Relaxed structures: Mo3C2P

Biaxial strain was applied to Mo3C2P in the (0001) plane. Positive strain is tensile. The atoms and the rest of the lattice relaxed, so that the only stress is the imposed one.

Mo3C2P (R32), -1% biaxial strain in the (0001) plane, relaxed in PBE (GPAW):
{"group": "R32", "cell": {"a": 5.226, "c": 8.897}, "sites": [["C", "6c", 0, 0, 0.3314], ["Mo", "9e", 0, 0.6847, 0.5], ["P", "3a", 0, 0, 0]]}

Mo3C2P (R32), +1% biaxial strain in the (0001) plane, relaxed in PBE (GPAW):
{"group": "R32", "cell": {"a": 5.332, "c": 8.793}, "sites": [["C", "6c", 0, 0, 0.3322], ["Mo", "9e", 0, 0.686, 0.5], ["P", "3a", 0, 0, 0]]}

Mo3C2P (R32), +2% biaxial strain in the (0001) plane, relaxed in PBE (GPAW):
{"group": "R32", "cell": {"a": 5.384, "c": 8.746}, "sites": [["C", "6c", 0, 0, 0.3326], ["Mo", "9e", 0, 0.6868, 0.5], ["P", "3a", 0, 0, 0]]}

Mo3C2P (R32), +2% biaxial strain in the (0001) plane, other dimensions held, relaxed in PBE (GPAW):
{"group": "R32", "cell": {"a": 5.384, "c": 8.843}, "sites": [["C", "6c", 0, 0, 0.3333], ["Mo", "9e", 0, 0.6865, 0.5], ["P", "3a", 0, 0, 0]]}
